Relaxed structures: CaF2

Biaxial strain was applied to CaF2 in the (111) plane. Positive strain is tensile. The atoms and the rest of the lattice relaxed, so that the only stress is the imposed one.

CaF2 (Fm-3m), -1% biaxial strain in the (111) plane, relaxed in PBEsol (VASP):
{"group": "R-3m", "cell": {"a": 3.799, "c": 9.493}, "sites": [["Ca", "3a", 0, 0, 0], ["F", "6c", 0, 0, 0.2491]]}

CaF2 (Fm-3m), -1% biaxial strain in the (111) plane, relaxed in PBE+D3 (CP2K):
{"group": "R-3m", "cell": {"a": 3.856, "c": 9.634}, "sites": [["Ca", "3a", 0, 0, 0], ["F", "6c", 0, 0, 0.2493]]}

CaF2 (Fm-3m), +1% biaxial strain in the (111) plane, relaxed in PBEsol (VASP):
{"group": "R-3m", "cell": {"a": 3.876, "c": 9.308}, "sites": [["Ca", "3a", 0, 0, 0], ["F", "6c", 0, 0, 0.2509]]}

CaF2 (Fm-3m), +1% biaxial strain in the (111) plane, relaxed in PBE+D3 (CP2K):
{"group": "R-3m", "cell": {"a": 3.934, "c": 9.452}, "sites": [["Ca", "3a", 0, 0, 0], ["F", "6c", 0, 0, 0.2507]]}

CaF2 (Fm-3m), +2% biaxial strain in the (111) plane, relaxed in PBEsol (VASP):
{"group": "R-3m", "cell": {"a": 3.914, "c": 9.223}, "sites": [["Ca", "3a", 0, 0, 0], ["F", "6c", 0, 0, 0.2519]]}

CaF2 (Fm-3m), +2% biaxial strain in the (111) plane, relaxed in PBE+D3 (CP2K):
{"group": "R-3m", "cell": {"a": 3.973, "c": 9.364}, "sites": [["Ca", "3a", 0, 0, 0], ["F", "6c", 0, 0, 0.2516]]}

CaF2 (Fm-3m), +2% biaxial strain in the (111) plane, other dimensions held, relaxed in PBEsol (VASP):
{"group": "R-3m", "cell": {"a": 3.914, "c": 9.399}, "sites": [["Ca", "3a", 0, 0, 0], ["F", "6c", 0, 0, 0.2508]]}

CaF2 (Fm-3m), +2% biaxial strain in the (111) plane, other dimensions held, relaxed in PBE+D3 (CP2K):
{"group": "R-3m", "cell": {"a": 3.973, "c": 9.541}, "sites": [["Ca", "3a", 0, 0, 0], ["F", "6c", 0, 0, 0.2506]]}
